Relaxed structures: Ca2Ta2O7

Biaxial strain was applied to Ca2Ta2O7 in the (111) plane. Positive strain is tensile. The atoms and the rest of the lattice relaxed, so that the only stress is the imposed one.

Ca2Ta2O7 (Fd-3m), -0.75% biaxial strain in the (111) plane, relaxed in PBEsol (VASP):
{"group": "R-3m", "cell": {"a": 7.315, "c": 18.128}, "sites": [["Ca", "3a", 0, 0, 0], ["Ca", "9d", 0, 0.5, 0.5], ["O", "6c", 0, 0, 0.1245], ["O", "18h", 0.0744, 0.5372, 0.3562], ["O", "18h", 0.0754, 0.5377, 0.1058], ["Ta", "3b", 0, 0, 0.5], ["Ta", "9e", 0, 0.5, 0]]}

Ca2Ta2O7 (Fd-3m), +0.75% biaxial strain in the (111) plane, relaxed in PBEsol (VASP):
{"group": "R-3m", "cell": {"a": 7.426, "c": 17.982}, "sites": [["Ca", "3b", 0, 0, 0.5], ["Ca", "9e", 0, 0.5, 0], ["O", "6c", 0, 0, 0.3745], ["O", "18h", 0.0771, 0.5386, 0.6061], ["O", "18h", 0.078, 0.539, 0.8557], ["Ta", "3a", 0, 0, 0], ["Ta", "9d", 0, 0.5, 0.5]]}

Ca2Ta2O7 (Fd-3m), +1.5% biaxial strain in the (111) plane, relaxed in PBEsol (VASP):
{"group": "R-3m", "cell": {"a": 7.481, "c": 17.912}, "sites": [["Ca", "3b", 0, 0, 0.5], ["Ca", "9e", 0, 0.5, 0], ["O", "6c", 0, 0, 0.3741], ["O", "18h", 0.078, 0.539, 0.6062], ["O", "18h", 0.0797, 0.5399, 0.8555], ["Ta", "3a", 0, 0, 0], ["Ta", "9d", 0, 0.5, 0.5]]}

Ca2Ta2O7 (Fd-3m), +1.5% biaxial strain in the (111) plane, other dimensions held, relaxed in PBEsol (VASP):
{"group": "R-3m", "cell": {"a": 7.481, "c": 18.054}, "sites": [["Ca", "3b", 0, 0, 0.5], ["Ca", "9e", 0, 0.5, 0], ["O", "6c", 0, 0, 0.3744], ["O", "18h", 0.0788, 0.5394, 0.6057], ["O", "18h", 0.0799, 0.5399, 0.8554], ["Ta", "3a", 0, 0, 0], ["Ta", "9d", 0, 0.5, 0.5]]}
